Monoclinic Ni4Sn3Si from first principles

Ni4Sn3Si was derived from NiSi (Pnma) by replacing 75% of the Si by Sn in an ordered pattern.

How was it computed?
VASP relaxed the cell in r2SCAN, with PBE PAW potentials (Si, Ni, Sn_d), a 450 eV cutoff, Gaussian smearing of 0.1 eV. A copy was also relaxed with PBEsol (VASP) and the machine-learned potential MACE-MPA-0.

Computing times, on virtual CPUs of a shared Intel Xeon server
Method | k-points | One run
r2SCAN (VASP) | 7×10×7 | 3.5 min on 8 CPUs
PBEsol (VASP) | 7×10×7 | 3.8 min on 2 CPUs
rSCAN (VASP) | 7×10×7 | 4.9 min on 4 CPUs
MACE-MPA-0 | n/a | under 1 s on 1 CPU
One run is the wall time to compute the 8-atom cell from scratch, at fixed geometry with those k-points, plus any analysis of its bands, orbitals and charges, which differs between methods.

The properties listed below are for a state with no moment on Ni. The density of states is a broadened average over interpolated bands, and can be 20% or more from the value at the Fermi level itself.

Where are the atoms?
The crystal is monoclinic (Pm). Its primitive cell in JSON:
{"lattice_angstrom": [[5.7442, 0.0197, 0.0], [0.0, 0.0, 3.6098], [0.0127, -6.0048, 0.0]], "species": ["Sn", "Sn", "Sn", "Si", "Ni", "Ni", "Ni", "Ni"], "fractional": [[0.7904, 0.75, 0.6014], [0.1881, 0.25, 0.4068], [0.6996, 0.25, 0.0864], [0.3077, 0.75, 0.9127], [0.4758, 0.25, 0.7168], [0.4796, 0.75, 0.2918], [0.0433, 0.25, 0.8224], [0.0154, 0.75, 0.1616]]}

What is known of its stability?
At 0 K, MACE-MPA-0 finds no imaginary vibration in a supercell of 64 atoms.

What does the calculation predict?
Method | Formation energy (eV/atom) | Volume per atom (Å³) | Bulk modulus (GPa) | Density of states at E_F (states/eV per atom)
r2SCAN | −0.194 | 15.56 | n/a | 0.30
PBEsol | −0.307 | 15.22 | n/a | 0.29
MACE-MPA-0 | −0.228 | 15.74 | 98 | n/a

It has no band gap in r2SCAN.